Relaxed structures: NaGdO2

In NaGdO2, every Gd atom was replaced by La or Nd. Each began in the structure of NaGdO2, and the atoms and the lattice relaxed within its symmetry.

NaLaO2 (I41/amd), relaxed in PBE:
{"group": "I4_1/amd", "origin": 2, "cell": {"a": 4.817, "c": 11.534}, "sites": [["La", "4a", 0, 0.25, 0.875], ["Na", "4b", 0, 0.25, 0.375], ["O", "8e", 0, 0.25, 0.0895]]}

NaNdO2 (I41/amd), held on the lattice of NaGdO2, spin-polarized, relaxed in PBE:
{"group": "I4_1/amd", "origin": 2, "cell": {"a": 4.677, "c": 10.631}, "sites": [["Na", "4a", 0, 0.25, 0.875], ["Nd", "4b", 0, 0.25, 0.375], ["O", "8e", 0, 0.25, 0.1521]]}
